Relaxed structures: BaSiN2

Biaxial strain was applied to BaSiN2 in the (110) plane. Positive strain is tensile. Indices refer to the conventional cell of the ordered crystal (I-42d). The atoms and the rest of the lattice relaxed, so that the only stress is the imposed one.

BaSiN2 (I-42d), relaxed in r2SCAN (our DFT code):
{"group": "I-42d", "cell": {"a": 5.526, "c": 7.564}, "sites": [["Ba", "4a", 0, 0, 0], ["N", "8d", 0.0889, 0.75, 0.625], ["Si", "4b", 0, 0, 0.5]]}

BaSiN2 (I-42d), relaxed in SOGGA11 (VASP):
{"group": "I-42d", "cell": {"a": 5.467, "c": 7.586}, "sites": [["Ba", "4a", 0, 0, 0], ["N", "8d", 0.0927, 0.75, 0.625], ["Si", "4b", 0, 0, 0.5]]}

BaSiN2 (I-42d), relaxed in SCAN (VASP):
{"group": "I-42d", "cell": {"a": 5.519, "c": 7.55}, "sites": [["Ba", "4a", 0, 0, 0], ["N", "8d", 0.0889, 0.75, 0.625], ["Si", "4b", 0, 0, 0.5]]}

BaSiN2 (I-42d), relaxed in BLYP (SIESTA):
{"group": "I-42d", "cell": {"a": 5.65, "c": 7.754}, "sites": [["Ba", "4a", 0, 0, 0], ["N", "8d", 0.0943, 0.75, 0.625], ["Si", "4b", 0, 0, 0.5]]}

BaSiN2 (I-42d), +0.8% biaxial strain in the (110) plane, relaxed in r2SCAN (our DFT code):
{"group": "Fdd2", "cell": {"a": 7.74, "b": 7.877, "c": 7.626}, "sites": [["Ba", "8a", 0, 0, 0.0021], ["N", "16b", 0.0808, 0.1688, 0.624], ["Si", "8a", 0, 0, 0.5]]}

BaSiN2 (I-42d), +0.8% biaxial strain in the (110) plane, relaxed in PBEsol (our DFT code):
{"group": "Fdd2", "cell": {"a": 7.73, "b": 7.868, "c": 7.533}, "sites": [["Ba", "8a", 0, 0, 0.9978], ["N", "16b", 0.077, 0.3275, 0.8761], ["Si", "8a", 0, 0, 0.5]]}

BaSiN2 (I-42d), +0.8% biaxial strain in the (110) plane, relaxed in SOGGA11 (VASP):
{"group": "Fdd2", "cell": {"a": 7.659, "b": 7.792, "c": 7.648}, "sites": [["Ba", "8a", 0, 0, 0.9978], ["N", "16b", 0.0789, 0.3294, 0.8761], ["Si", "8a", 0, 0, 0.5001]]}

BaSiN2 (I-42d), +0.8% biaxial strain in the (110) plane, relaxed in SCAN (VASP):
{"group": "Fdd2", "cell": {"a": 7.73, "b": 7.868, "c": 7.611}, "sites": [["Ba", "8a", 0, 0, 0.9973], ["N", "16b", 0.0808, 0.3312, 0.8763], ["Si", "8a", 0, 0, 0.5002]]}

BaSiN2 (I-42d), +0.8% biaxial strain in the (110) plane, relaxed in HSE06 (our DFT code):
{"group": "Fdd2", "cell": {"a": 7.727, "b": 7.863, "c": 7.592}, "sites": [["Ba", "8a", 0, 0, 0.9977], ["N", "16b", 0.0794, 0.3299, 0.8761], ["Si", "8a", 0, 0, 0.5001]]}

BaSiN2 (I-42d), +0.8% biaxial strain in the (110) plane, relaxed in BLYP (SIESTA):
{"group": "Fdd2", "cell": {"a": 7.918, "b": 8.053, "c": 7.818}, "sites": [["Ba", "8a", 0, 0, 0.0018], ["N", "16b", 0.078, 0.1716, 0.6241], ["Si", "8a", 0, 0, 0.5]]}

BaSiN2 (I-42d), +1.6% biaxial strain in the (110) plane, relaxed in r2SCAN (our DFT code):
{"group": "Fdd2", "cell": {"a": 7.667, "b": 7.94, "c": 7.686}, "sites": [["Ba", "8a", 0, 0, 0.9957], ["N", "16b", 0.0811, 0.3319, 0.8771], ["Si", "8a", 0, 0, 0.5001]]}

BaSiN2 (I-42d), +1.6% biaxial strain in the (110) plane, relaxed in PBEsol (our DFT code):
{"group": "Fdd2", "cell": {"a": 7.655, "b": 7.931, "c": 7.592}, "sites": [["Ba", "8a", 0, 0, 0.0044], ["N", "16b", 0.0772, 0.1718, 0.6228], ["Si", "8a", 0, 0, 0.5]]}

BaSiN2 (I-42d), +1.6% biaxial strain in the (110) plane, relaxed in SOGGA11 (VASP):
{"group": "Fdd2", "cell": {"a": 7.588, "b": 7.854, "c": 7.708}, "sites": [["Ba", "8a", 0, 0, 0.0042], ["N", "16b", 0.0792, 0.1698, 0.6229], ["Si", "8a", 0, 0, 0.4999]]}

BaSiN2 (I-42d), +1.6% biaxial strain in the (110) plane, relaxed in SCAN (VASP):
{"group": "Fdd2", "cell": {"a": 7.658, "b": 7.93, "c": 7.671}, "sites": [["Ba", "8a", 0, 0, 0.0044], ["N", "16b", 0.081, 0.168, 0.6229], ["Si", "8a", 0, 0, 0.4998]]}

BaSiN2 (I-42d), +1.6% biaxial strain in the (110) plane, relaxed in HSE06 (our DFT code):
{"group": "Fdd2", "cell": {"a": 7.654, "b": 7.925, "c": 7.652}, "sites": [["Ba", "8a", 0, 0, 0.9953], ["N", "16b", 0.0797, 0.3306, 0.8772], ["Si", "8a", 0, 0, 0.5002]]}

BaSiN2 (I-42d), +1.6% biaxial strain in the (110) plane, relaxed in BLYP (SIESTA):
{"group": "Fdd2", "cell": {"a": 7.845, "b": 8.117, "c": 7.88}, "sites": [["Ba", "8a", 0, 0, 0.0039], ["N", "16b", 0.0781, 0.171, 0.623], ["Si", "8a", 0, 0, 0.5]]}

BaSiN2 (I-42d), +2.4% biaxial strain in the (110) plane, relaxed in r2SCAN (our DFT code):
{"group": "Fdd2", "cell": {"a": 7.594, "b": 8.002, "c": 7.747}, "sites": [["Ba", "8a", 0, 0, 0.9933], ["N", "16b", 0.0815, 0.3327, 0.8782], ["Si", "8a", 0, 0, 0.5003]]}

BaSiN2 (I-42d), +2.4% biaxial strain in the (110) plane, relaxed in PBEsol (our DFT code):
{"group": "Fdd2", "cell": {"a": 7.58, "b": 7.993, "c": 7.652}, "sites": [["Ba", "8a", 0, 0, 0.9929], ["N", "16b", 0.0776, 0.329, 0.8785], ["Si", "8a", 0, 0, 0.5002]]}

BaSiN2 (I-42d), +2.4% biaxial strain in the (110) plane, relaxed in SOGGA11 (VASP):
{"group": "Fdd2", "cell": {"a": 7.518, "b": 7.916, "c": 7.769}, "sites": [["Ba", "8a", 0, 0, 0.0065], ["N", "16b", 0.0796, 0.169, 0.6219], ["Si", "8a", 0, 0, 0.4997]]}

BaSiN2 (I-42d), +2.4% biaxial strain in the (110) plane, relaxed in SCAN (VASP):
{"group": "Fdd2", "cell": {"a": 7.583, "b": 7.993, "c": 7.731}, "sites": [["Ba", "8a", 0, 0, 0.0072], ["N", "16b", 0.0815, 0.1672, 0.6216], ["Si", "8a", 0, 0, 0.4996]]}

BaSiN2 (I-42d), +2.4% biaxial strain in the (110) plane, relaxed in HSE06 (our DFT code):
{"group": "Fdd2", "cell": {"a": 7.581, "b": 7.988, "c": 7.712}, "sites": [["Ba", "8a", 0, 0, 0.0073], ["N", "16b", 0.08, 0.1686, 0.6215], ["Si", "8a", 0, 0, 0.4996]]}

BaSiN2 (I-42d), +2.4% biaxial strain in the (110) plane, relaxed in BLYP (SIESTA):
{"group": "Fdd2", "cell": {"a": 7.776, "b": 8.181, "c": 7.942}, "sites": [["Ba", "8a", 0, 0, 0.006], ["N", "16b", 0.0783, 0.1703, 0.622], ["Si", "8a", 0, 0, 0.4999]]}

BaSiN2 (I-42d), +2.4% biaxial strain in the (110) plane, other dimensions held, relaxed in r2SCAN (our DFT code):
{"group": "Fdd2", "cell": {"a": 7.815, "b": 8.002, "c": 7.747}, "sites": [["Ba", "8a", 0, 0, 0.9973], ["N", "16b", 0.0827, 0.3333, 0.8763], ["Si", "8a", 0, 0, 0.5001]]}

BaSiN2 (I-42d), +2.4% biaxial strain in the (110) plane, other dimensions held, relaxed in PBEsol (our DFT code):
{"group": "Fdd2", "cell": {"a": 7.806, "b": 7.993, "c": 7.652}, "sites": [["Ba", "8a", 0, 0, 0.9969], ["N", "16b", 0.0789, 0.3295, 0.8765], ["Si", "8a", 0, 0, 0.5001]]}

BaSiN2 (I-42d), +2.4% biaxial strain in the (110) plane, other dimensions held, relaxed in SOGGA11 (VASP):
{"group": "Fdd2", "cell": {"a": 7.73, "b": 7.916, "c": 7.769}, "sites": [["Ba", "8a", 0, 0, 0.0028], ["N", "16b", 0.0815, 0.1679, 0.6237], ["Si", "8a", 0, 0, 0.4999]]}

BaSiN2 (I-42d), +2.4% biaxial strain in the (110) plane, other dimensions held, relaxed in SCAN (VASP):
{"group": "Fdd2", "cell": {"a": 7.805, "b": 7.993, "c": 7.731}, "sites": [["Ba", "8a", 0, 0, 0.9966], ["N", "16b", 0.0827, 0.3332, 0.8766], ["Si", "8a", 0, 0, 0.5002]]}

BaSiN2 (I-42d), +2.4% biaxial strain in the (110) plane, other dimensions held, relaxed in HSE06 (our DFT code):
{"group": "Fdd2", "cell": {"a": 7.801, "b": 7.988, "c": 7.712}, "sites": [["Ba", "8a", 0, 0, 0.9967], ["N", "16b", 0.0814, 0.332, 0.8765], ["Si", "8a", 0, 0, 0.5002]]}

BaSiN2 (I-42d), +2.4% biaxial strain in the (110) plane, other dimensions held, relaxed in BLYP (SIESTA):
{"group": "Fdd2", "cell": {"a": 7.989, "b": 8.181, "c": 7.942}, "sites": [["Ba", "8a", 0, 0, 0.9973], ["N", "16b", 0.0793, 0.3299, 0.8763], ["Si", "8a", 0, 0, 0.5001]]}
